Relaxed structures: BaRu2P2

Films of BaRu2P2 with (101) faces were cut to different thicknesses. Each has the bulk's composition, and bare surfaces. The in-plane lattice was held at the bulk's, and all atoms relaxed.

BaRu2P2 (I4/mmm), relaxed in PBEsol (Quantum ESPRESSO):
{"group": "I4/mmm", "cell": {"a": 4.015, "c": 11.968}, "sites": [["Ba", "2a", 0, 0, 0], ["P", "4e", 0, 0, 0.3447], ["Ru", "4d", 0, 0.5, 0.25]]}

The (101) surface of BaRu2P2 (I4/mmm), 3.8 Å film, relaxed in PBEsol (Quantum ESPRESSO):
5
Lattice="4.0145 0 0 -2.0072 6.312 0 0 0 15.6259" pbc="T T F"
P 2.007 1.12 6.542
Ru 0 2.085 6.91
Ba 2.007 5.028 7.813
Ru 2.007 1.659 8.715
P 0 2.624 9.084

The (101) surface of BaRu2P2 (I4/mmm), 7.6 Å film, relaxed in PBEsol (Quantum ESPRESSO):
10
Lattice="4.0145 0 0 -2.0072 6.312 0 0 0 19.4317" pbc="T T F"
P 2.007 1.252 6.523
Ru 0 2.194 6.944
Ba 2.007 5.08 7.709
Ru 2.007 1.567 8.784
P 0 2.658 9.164
P 0 6.114 10.268
Ru 0 0.892 10.648
Ba 2.007 3.692 11.723
Ru 2.007 0.266 12.488
P 0 1.208 12.908

The (101) surface of BaRu2P2 (I4/mmm), 11.4 Å film, relaxed in PBEsol (Quantum ESPRESSO):
15
Lattice="4.0145 0 0 -2.0072 6.312 0 0 0 23.2375" pbc="T T F"
P 2.007 1.215 6.524
Ru 0 2.148 6.939
Ba 2.007 5.077 7.727
Ru 2.007 1.561 8.782
P 0 2.657 9.151
P 0 6.152 10.305
Ru 0 0.914 10.667
Ba 2.007 3.744 11.619
Ru 2.007 0.261 12.571
P 0 1.336 12.932
P 0 4.831 14.086
Ru 2.007 5.926 14.456
Ba 2.007 2.41 15.51
Ru 0 5.34 16.299
P 2.007 6.273 16.713
